Relaxed structures: Ru3CoAl4

In Ru3CoAl4, a fraction x of the Co atoms was replaced by Rh. Every composition used one cell of 16 atoms with 2 of these sites, and the atoms and the lattice relaxed.

Ru3CoAl4 (Fmmm), relaxed in r2SCAN (VASP):
{"group": "Fmmm", "cell": {"a": 5.88, "b": 5.884, "c": 11.854}, "sites": [["Al", "16j", 0.25, 0.25, 0.1223], ["Co", "4a", 0, 0, 0], ["Ru", "4b", 0, 0, 0.5], ["Ru", "8i", 0, 0, 0.2493]]}

Ru3CoAl4 (Fmmm), relaxed in PBEsol (VASP):
{"group": "Fmmm", "cell": {"a": 5.868, "b": 5.874, "c": 11.835}, "sites": [["Al", "16j", 0.25, 0.25, 0.1223], ["Co", "4a", 0, 0, 0], ["Ru", "4b", 0, 0, 0.5], ["Ru", "8i", 0, 0, 0.2497]]}

Ru3CoAl4 (Fmmm), relaxed in BEEF-vdW (VASP):
{"group": "Fmmm", "cell": {"a": 5.936, "b": 5.942, "c": 11.957}, "sites": [["Al", "16j", 0.25, 0.25, 0.1225], ["Co", "4a", 0, 0, 0], ["Ru", "4b", 0, 0, 0.5], ["Ru", "8i", 0, 0, 0.2494]]}

Ru6CoRhAl8 (Cmmm), relaxed in PBEsol (VASP):
{"group": "Cmmm", "cell": {"a": 5.907, "b": 11.883, "c": 5.903}, "sites": [["Al", "16r", 0.2465, 0.3763, 0.2529], ["Co", "2c", 0, 0.5, 0.5], ["Rh", "2a", 0, 0, 0], ["Ru", "2b", 0, 0.5, 0], ["Ru", "2d", 0, 0, 0.5], ["Ru", "4i", 0, 0.2503, 0], ["Ru", "4j", 0, 0.2493, 0.5]]}

Ru6CoRhAl8 (Cmmm), relaxed in BEEF-vdW (VASP):
{"group": "Cmmm", "cell": {"a": 5.976, "b": 12.008, "c": 5.971}, "sites": [["Al", "16r", 0.2464, 0.3761, 0.253], ["Co", "2c", 0, 0.5, 0.5], ["Rh", "2a", 0, 0, 0], ["Ru", "2b", 0, 0.5, 0], ["Ru", "2d", 0, 0, 0.5], ["Ru", "4i", 0, 0.2501, 0], ["Ru", "4j", 0, 0.2496, 0.5]]}

Ru3RhAl4 (Fmmm), relaxed in r2SCAN (VASP):
{"group": "Fmmm", "cell": {"a": 5.95, "b": 5.953, "c": 11.949}, "sites": [["Al", "16j", 0.25, 0.25, 0.1254], ["Rh", "4a", 0, 0, 0], ["Ru", "4b", 0, 0, 0.5], ["Ru", "8i", 0, 0, 0.2507]]}

Ru3RhAl4 (Fmmm), relaxed in PBEsol (VASP):
{"group": "Fmmm", "cell": {"a": 5.936, "b": 5.94, "c": 11.929}, "sites": [["Al", "16j", 0.25, 0.25, 0.1252], ["Rh", "4a", 0, 0, 0], ["Ru", "4b", 0, 0, 0.5], ["Ru", "8i", 0, 0, 0.251]]}

Ru3RhAl4 (Fmmm), relaxed in BEEF-vdW (VASP):
{"group": "Fmmm", "cell": {"a": 6.004, "b": 6.009, "c": 12.058}, "sites": [["Al", "16j", 0.25, 0.25, 0.1256], ["Rh", "4a", 0, 0, 0], ["Ru", "4b", 0, 0, 0.5], ["Ru", "8i", 0, 0, 0.2508]]}
